Relaxed structures: W2Ru5Co

One point defect at a time was put into W2Ru5Co: Co vacancy; W vacancy (site 1 of 2); O interstitial. The perfect cell has 32 atoms. Its lattice was held, and the atoms relaxed.

A neutral Co vacancy in W2Ru5Co (Amm2), 32-atom cell, relaxed in r2SCAN:
{"group": "Cmm2", "cell": {"a": 8.584, "b": 10.845, "c": 9.373}, "sites": [["Co", "2b", 0, 0.5, 0.8326], ["Co", "4e", 0, 0.2495, 0.334], ["Ru", "4c", 0.25, 0.25, 0.6659], ["Ru", "4d", 0.2499, 0.5, 0.166], ["Ru", "4e", 0, 0.124, 0.5813], ["Ru", "4e", 0, 0.1278, 0.0837], ["Ru", "4e", 0, 0.3744, 0.0792], ["Ru", "4e", 0, 0.3779, 0.5831], ["Ru", "8f", 0.247, 0.1198, 0.914], ["Ru", "8f", 0.2495, 0.3717, 0.4149], ["W", "2a", 0, 0, 0.3357], ["W", "2b", 0, 0.5, 0.3336], ["W", "4c", 0.25, 0.25, 0.1734], ["W", "4d", 0.25, 0, 0.6722], ["W", "4e", 0, 0.2547, 0.8352]]}

A neutral Co vacancy in W2Ru5Co (Amm2), 32-atom cell, relaxed in PBEsol:
{"group": "Cmm2", "cell": {"a": 8.555, "b": 10.792, "c": 9.34}, "sites": [["Co", "2b", 0, 0.5, 0.8326], ["Co", "4e", 0, 0.2494, 0.3337], ["Ru", "4c", 0.25, 0.25, 0.6661], ["Ru", "4d", 0.2498, 0.5, 0.1661], ["Ru", "4e", 0, 0.1244, 0.5804], ["Ru", "4e", 0, 0.1273, 0.0829], ["Ru", "4e", 0, 0.3746, 0.0792], ["Ru", "4e", 0, 0.3776, 0.5829], ["Ru", "8f", 0.248, 0.12, 0.9149], ["Ru", "8f", 0.2496, 0.3718, 0.4155], ["W", "2a", 0, 0, 0.3354], ["W", "2b", 0, 0.5, 0.3336], ["W", "4c", 0.25, 0.25, 0.1727], ["W", "4d", 0.2496, 0, 0.6724], ["W", "4e", 0, 0.2533, 0.835]]}

A neutral W vacancy (site 1 of 2) in W2Ru5Co (Amm2), 32-atom cell, relaxed in r2SCAN:
{"group": "Cmm2", "cell": {"a": 8.584, "b": 10.845, "c": 9.373}, "sites": [["Co", "2a", 0, 0, 0.834], ["Co", "2b", 0, 0.5, 0.8333], ["Co", "4e", 0, 0.2572, 0.3374], ["Ru", "4c", 0.25, 0.25, 0.6659], ["Ru", "4d", 0.2436, 0, 0.1738], ["Ru", "4e", 0, 0.124, 0.5804], ["Ru", "4e", 0, 0.1256, 0.0823], ["Ru", "4e", 0, 0.3759, 0.5783], ["Ru", "4e", 0, 0.377, 0.0837], ["Ru", "8f", 0.2433, 0.1222, 0.4119], ["Ru", "8f", 0.2497, 0.3783, 0.9143], ["W", "2b", 0, 0.5, 0.3352], ["W", "4c", 0.25, 0.25, 0.1703], ["W", "4d", 0.2492, 0.5, 0.6716], ["W", "4e", 0, 0.2476, 0.8353]]}

A neutral W vacancy (site 1 of 2) in W2Ru5Co (Amm2), 32-atom cell, relaxed in PBEsol:
{"group": "Cmm2", "cell": {"a": 8.555, "b": 10.792, "c": 9.34}, "sites": [["Co", "2a", 0, 0, 0.8339], ["Co", "2b", 0, 0.5, 0.8332], ["Co", "4e", 0, 0.2566, 0.337], ["Ru", "4c", 0.25, 0.25, 0.6658], ["Ru", "4d", 0.2443, 0, 0.1733], ["Ru", "4e", 0, 0.1238, 0.5798], ["Ru", "4e", 0, 0.1254, 0.0827], ["Ru", "4e", 0, 0.3757, 0.5782], ["Ru", "4e", 0, 0.3769, 0.0831], ["Ru", "8f", 0.2437, 0.1225, 0.4126], ["Ru", "8f", 0.2499, 0.3783, 0.9149], ["W", "2b", 0, 0.5, 0.3346], ["W", "4c", 0.25, 0.25, 0.1704], ["W", "4d", 0.2491, 0.5, 0.6714], ["W", "4e", 0, 0.2478, 0.835]]}

A neutral O interstitial in W2Ru5Co (Amm2), 32-atom cell, relaxed in r2SCAN:
33
Lattice="-4.292 5.4226 0 4.292 5.4226 0 0 0 -9.373" pbc="T T T"
Ru 2.165 4.149 -8.555
Ru -2.119 6.79 -8.563
Ru 2.16 6.777 -8.559
Ru -2.123 4.145 -8.545
Co 0.008 0.066 -7.818
W 0.022 2.76 -7.795
Co 0.018 5.461 -7.795
W 0.001 8.155 -7.825
W -2.102 5.526 -6.309
W 2.129 5.478 -6.304
Ru -2.108 2.741 -6.24
Ru 2.16 2.769 -6.228
Ru 0.141 9.577 -5.651
Ru 0.008 1.391 -5.458
Ru -0.041 4.134 -5.484
Ru 0.038 6.808 -5.433
Ru -2.134 4.071 -3.871
Ru 1.884 4.061 -3.884
Ru 2.19 6.833 -3.872
Ru -2.135 6.885 -3.873
O -0.455 9.439 -3.813
Co -0.044 2.754 -3.094
W -0.035 5.48 -3.091
W 0.12 0.246 -3.019
Co 0.116 7.983 -2.961
W 2.128 2.735 -1.55
W -2.103 2.745 -1.542
Ru 2.163 5.444 -1.543
Ru -2.127 5.451 -1.511
Ru 0.006 1.409 -0.724
Ru 0.032 4.1 -0.729
Ru 0.022 6.807 -0.729
Ru 0.015 9.507 -0.737

A neutral O interstitial in W2Ru5Co (Amm2), 32-atom cell, relaxed in PBEsol:
33
Lattice="-4.2773 5.396 0 4.2773 5.396 0 0 0 -9.3401" pbc="T T T"
Ru -2.114 4.126 -8.52
Ru 2.16 4.128 -8.531
Ru 2.156 6.742 -8.532
Ru -2.11 6.757 -8.537
Co 0.012 0.057 -7.782
W 0.024 2.745 -7.77
Co 0.019 5.435 -7.764
W 0.005 8.118 -7.795
W 2.127 5.448 -6.276
W -2.099 5.496 -6.28
Ru -2.105 2.732 -6.219
Ru 2.152 2.756 -6.208
Ru 0.132 9.526 -5.612
Ru -0.043 4.114 -5.465
Ru 0.009 1.388 -5.436
Ru 0.041 6.779 -5.413
Ru 1.863 4.043 -3.875
Ru -2.124 4.051 -3.864
Ru 2.181 6.798 -3.863
Ru -2.121 6.854 -3.866
O -0.494 9.387 -3.795
Co -0.044 2.736 -3.078
W -0.039 5.457 -3.078
W 0.128 0.231 -3.014
Co 0.126 7.948 -2.959
W -2.094 2.734 -1.539
W 2.126 2.723 -1.548
Ru -2.116 5.426 -1.504
Ru 2.158 5.42 -1.539
Ru 0.008 1.399 -0.72
Ru 0.035 4.084 -0.724
Ru 0.024 6.777 -0.727
Ru 0.019 9.465 -0.734
